Computed properties of BaMgAg2Ta2O8 (P-3)

This crystal was derived from BaMgAg2V2O8 (P-3) by replacing V by As, then replacing As by Ta.

How was it computed?
The geometry is from r2SCAN (VASP, 520 eV cutoff) under symmetry constraints. Single-point runs followed with the hybrid HSE06 (VASP). Values from PBEsol (VASP) and the machine-learned potential SevenNet-0 follow a separate relaxation.

Computing times, on virtual CPUs of a shared Intel Xeon server
Method | k-points | One run
r2SCAN (VASP) | 5×5×4 | 3.6 min on 2 CPUs
PBEsol (VASP) | 5×5×4 | 3.9 min on 1 CPU
mBJ (VASP) | 5×5×4 | 11 min on 1 CPU
B1WC (VASP) | 3×3×2 | 5.3 min on 12 CPUs
HSE06 (VASP) | 3×3×2 | 6.3 min on 12 CPUs
HSE06+BSE (VASP) | 5×5×3 | 17 min on 16 CPUs
SevenNet-0 | n/a | under 1 s on 1 CPU
One run is the wall time to compute the 14-atom cell from scratch, at fixed geometry with those k-points, plus any analysis of its bands, orbitals and charges, which differs between methods. The time of a method with +BSE in its name includes its semilocal bands and screening, but not the run whose gap it borrows.

What does the calculation predict?
Property | r2SCAN | HSE06 | PBEsol | SevenNet-0
Band gap (eV) | 2.75 | 3.86 | 2.22 | n/a
Formation energy (eV/atom) | −2.487 | n/a | −2.286 | −2.270
Volume per atom (Å³) | 14.65 | n/a | 14.36 | 15.35
Bulk modulus (GPa) | 90 | n/a | 91 | 74
Harmonic-mean electron mass (m_e) | 0.523 | n/a | 0.521 | n/a
Mean electronic permittivity | n/a | n/a | 4.41 | n/a
Shear modulus (GPa) | 33 | n/a | 30 | 17
Debye temperature from elasticity (K) | 297 | n/a | 283 | 216

In r2SCAN the gap is indirect; the valence edge is mainly Ag d and O p; the conduction edge is mainly Ag s and O s. Excitons were added by the Bethe-Salpeter equation (HSE06+BSE, in VASP), on r2SCAN bands moved rigidly to the gap of HSE06. In tests, such excitons' binding energies lay 10 to 90% above those of published calculations. The ions are held still. In a polar crystal their screening weakens the real binding, at times severalfold if it is well under 1 eV. The equation's k-mesh and limited bands can put its refractive index 5% off, or 10% near the absorption edge. HSE06's gap is often 1 to 3 eV too narrow in a wide-gap crystal, and about 1 eV in a thin film, which puts the excitons too low by as much, and an index up to 15% too high. In HSE06+BSE, the lowest direct exciton's binding energy is 0.67 eV and the mean refractive index at 589 nm is 2.08. The binding energy counts from the smallest direct gap, and that exciton is dark or weak.

What is known of its stability?
At 0 K, PBEsol finds it unstable, with imaginary vibration at the zone centre (down to 41i cm⁻¹).

Where are the atoms?
Trigonal, P-3 (No. 147), with a = 5.694 Å, c = 7.306 Å
O 2d (2/3, 1/3, 0.008), 6g (0.3158, 0.2497, 0.326)
Mg 1b (0, 0, 1/2)
Ta 2d (2/3, 1/3, 0.258)
Ag 2d (1/3, 2/3, 0.314)
Ba 1a (0, 0, 0)

Ba has 6 O at 2.89 Å; Mg has 6 O at 2.08 Å; Ta has 4 O at 1.83 to 1.87 Å.